CaZn2Se3 (P3m1)

CaZn2Se3 was built from MgZn2Se3 (P3m1; itself made from ZnSe by substitution) by replacing Mg by Ca.

Our DFT code relaxed the cell in r2SCAN, with our DFT code's soft PAW datasets, plane waves to 500 eV, Gaussian smearing of 0.02 eV. That geometry also served for the hybrid HSE06 (VASP). A copy was also relaxed with PBEsol (our DFT code) and the machine-learned potential PET-OMat-S.

Computing times, on virtual CPUs of a shared AMD EPYC server
Method | k-points | One run
r2SCAN (our DFT code) | 7×7×3 | 36 s on 1 CPU
PBEsol (our DFT code) | 7×7×3 | 17 s on 1 CPU
HSE06 (VASP) | 4×4×2 | not given
sX-LDA (VASP) | 4×4×2 | not given
PET-OMat-S | n/a | under 1 s on 1 CPU
One run is the wall time to compute the 6-atom cell from scratch, at fixed geometry with those k-points, plus any analysis of its bands, orbitals and charges, which differs between methods.

Property | Method and value
Band gap (eV) | r2SCAN gives 1.82, HSE06 gives 2.33, PBEsol gives 1.26
Formation energy (eV/atom) | r2SCAN gives −1.151, PBEsol gives −0.945, PET-OMat-S gives −0.991
Volume per atom (Å³) | r2SCAN gives 26.35, PBEsol gives 25.76, PET-OMat-S gives 27.25
Harmonic-mean electron mass (m_e) | r2SCAN gives 0.157, PBEsol gives 0.125
Harmonic-mean hole mass (m_e) | r2SCAN gives 0.56, PBEsol gives 0.50
Mean electronic permittivity | PBEsol gives 6.39
Highest TO phonon at Γ (cm⁻¹) | PBEsol gives 265, PET-OMat-S gives 254

In r2SCAN the gap is indirect; the valence edge is mainly Se p; the conduction edge is mainly Zn s and Se s.

At 0 K, PBEsol finds it unstable against strain.

The crystal is trigonal (P3m1). Its primitive cell in fractional coordinates:
a, b, c = 4.149, 4.149, 10.606 Å; α, β, γ = 90°, 90°, 120°
Ca 0 0 0.0056
Zn 0.6667 0.3333 0.6518
Zn 0.3333 0.6667 0.3515
Se 0.6667 0.3333 0.8826
Se 0.3333 0.6667 0.5819
Se 0 0 0.2765

Ca has 4 Se at 2.73 to 2.87 Å; Zn has 4 Se at 2.44 to 2.52 Å.